Crystal record: Ru11Rh3 (P3m1)

The starting structure is that of Ru (P6_3/mmc), with 3/14 of the Ru replaced by Rh in one ordered arrangement.

Method
r2SCAN: meta-GGA DFT (our DFT code), gave the structure
PBEsol: plane-wave DFT (our DFT code), relaxed for itself
MACE-MPA-0: machine-learned potential, relaxed for itself
HSE03: hybrid DFT (our DFT code), relaxed for itself

Computing times, on virtual CPUs of a shared AMD EPYC server
Method | k-points | One run
r2SCAN (our DFT code) | 13×13×1 | 71 s on 1 CPU
r2SCAN (VASP) | 13×13×1 | not given
PBEsol (our DFT code) | 13×13×1 | 69 s on 1 CPU
r2SCAN-L (VASP) | 13×13×1 | not given
TPSS (VASP) | 13×13×1 | not given
HSE03 (our DFT code) | 12×12×1 | 65 s on 8 CPUs
HSE06 (our DFT code) | 12×12×1 | 75 s on 8 CPUs
MACE-MPA-0 | n/a | under 1 s on 1 CPU
One run is the wall time to compute the 14-atom cell from scratch, at fixed geometry with those k-points, plus any analysis of its bands, orbitals and charges, which differs between methods.

HSE03 tends to make a metal's bands too wide and its moments too large, so a GGA is often nearer to measurement. HSE03 is the screened hybrid HSE with about the range that was first printed for it, which is shorter than HSE06's. The density of states is a broadened average over interpolated bands, and can be 20% or more from the value at the Fermi level itself. The k-mesh alone can make changes of about 3% in the density of states, so its trend here is hardly resolved.

Structure
Trigonal, P3m1 (No. 156), with a = 2.704 Å, c = 29.950 Å
Ru 1b (1/3, 2/3, 0.0360), 1c (2/3, 1/3, 0.1069), 1b (1/3, 2/3, 0.1782), 1c (2/3, 1/3, 0.2493), 1b (1/3, 2/3, 0.3205), 1c (2/3, 1/3, 0.3906), 1c (2/3, 1/3, 0.5352), 1b (1/3, 2/3, 0.7525), 1c (2/3, 1/3, 0.8225), 1b (1/3, 2/3, 0.8936), 1c (2/3, 1/3, 0.9649)
Rh 1b (1/3, 2/3, 0.4634), 1b (1/3, 2/3, 0.6059), 1c (2/3, 1/3, 0.6805)

Properties
Formation energy (eV/atom): r2SCAN gives 0.005, PBEsol gives 0.004, MACE-MPA-0 gives 0.006
Bulk modulus (GPa): PBEsol gives 335, MACE-MPA-0 gives 336
Density of states within 0.4 eV of E_F (states/eV per atom): r2SCAN gives 0.92, PBEsol gives 0.93, HSE03 gives 0.76
Shear modulus (GPa): PBEsol gives 180, MACE-MPA-0 gives 192

Stability
At 0 K, PBEsol finds no imaginary vibration at the zone centre.